Orthorhombic Ni3Au2AgIn2 from first principles

Ni3Au2AgIn2 was modelled from Ni3Au2AgSn2 (Amm2; itself made from Ni3Sn by substitution) by replacing Sn by Bi, then replacing Bi by In.

VASP relaxed the cell in r2SCAN, with PBE PAW potentials (Ni, Ag, In_d, Au), a 500 eV cutoff, Gaussian smearing of 0.1 eV. A copy was also relaxed with PBEsol (VASP) and the machine-learned potential PET-OMat-S.

Computing times, on virtual CPUs of a shared Intel Xeon server
Method | k-points | One run
r2SCAN (VASP) | 8×6×6 | not given
r2SCAN (GPAW) | 8×6×6 | 6.5 min on 8 CPUs
PBEsol (VASP) | 8×6×6 | not given
PET-OMat-S | n/a | under 1 s on 1 CPU
One run is the wall time to compute the 8-atom cell from scratch, at fixed geometry with those k-points, plus any analysis of its bands, orbitals and charges, which differs between methods.

The properties listed below are for a state with no moment on Ni. The density of states is a broadened average over interpolated bands, and can be 20% or more from the value at the Fermi level itself. A review of the runs doubts the density of states, as the average over energy may be far from the value at the Fermi level itself, and can even change the other way.

Property | Method and value
Formation energy (eV/atom) | r2SCAN gives 0.012, PBEsol gives −0.022, PET-OMat-S gives −0.004
Volume per atom (Å³) | r2SCAN gives 15.60, PBEsol gives 15.24, PET-OMat-S gives 16.03
Bulk modulus (GPa) | PET-OMat-S gives 128
Density of states at E_F (states/eV per atom) | r2SCAN gives 0.54, PBEsol gives 0.55

It has no band gap in r2SCAN, and the states at the Fermi level are mainly Ni d.

At 0 K, PET-OMat-S finds no imaginary vibration in a supercell of 64 atoms.

data_Ni3Au2AgIn2
_symmetry_space_group_name_H-M 'Amm2'
_symmetry_Int_Tables_number 38
_cell_length_a 4.446
_cell_length_b 5.72
_cell_length_c 9.815
_cell_angle_alpha 90
_cell_angle_beta 90
_cell_angle_gamma 90
loop_
_atom_site_label
_atom_site_fract_x
_atom_site_fract_y
_atom_site_fract_z
Ni1 0.5 0 0.1684
Ni2 0.5 0.2403 0.4151
Ag1 0 0 0.8391
In1 0.5 0 0.6679
In2 0 0 0.3336
Au1 0 0.2411 0.0804